Relaxed structures: TaNb2Ge2

In TaNb2Ge2, a fraction x of the Nb atoms was replaced by V. Every composition used one cell of 10 atoms with 4 of these sites, and the atoms and the lattice relaxed.

Ta2Nb3VGe4 (Amm2), relaxed in PBEsol (VASP):
{"group": "Amm2", "cell": {"a": 3.452, "b": 9.672, "c": 9.53}, "sites": [["Ge", "2a", 0, 0, 0.1312], ["Ge", "2a", 0, 0, 0.8568], ["Ge", "4d", 0, 0.1305, 0.5064], ["Nb", "2b", 0.5, 0, 0.3348], ["Nb", "4e", 0.5, 0.1682, 0.9979], ["Ta", "4d", 0, 0.2488, 0.2518], ["V", "2b", 0.5, 0, 0.6652]]}

TaNbVGe2 (Pmc21), relaxed in PBEsol (VASP):
{"group": "Pmc2_1", "cell": {"a": 3.379, "b": 6.714, "c": 6.828}, "sites": [["Ge", "2a", 0, 0.1317, 0.1376], ["Ge", "2a", 0, 0.3935, 0.864], ["Nb", "2b", 0.5, 0.081, 0.8384], ["Ta", "2a", 0, 0.2483, 0.5046], ["V", "2b", 0.5, 0.4267, 0.1554]]}

Ta2NbV3Ge4 (Amm2), relaxed in PBEsol (VASP):
{"group": "Amm2", "cell": {"a": 3.304, "b": 9.47, "c": 9.605}, "sites": [["Ge", "2a", 0, 0, 0.3745], ["Ge", "2a", 0, 0, 0.6364], ["Ge", "4d", 0, 0.138, 0.9939], ["Nb", "2b", 0.5, 0, 0.1661], ["Ta", "4d", 0, 0.2497, 0.2481], ["V", "2b", 0.5, 0, 0.8341], ["V", "4e", 0.5, 0.1629, 0.5024]]}

TaV2Ge2 (P4/mbm), relaxed in PBEsol (VASP):
{"group": "P4/mbm", "cell": {"a": 6.724, "c": 3.216}, "sites": [["Ge", "4g", 0.1349, 0.3651, 0], ["Ta", "2a", 0, 0, 0], ["V", "4h", 0.1628, 0.6628, 0.5]]}
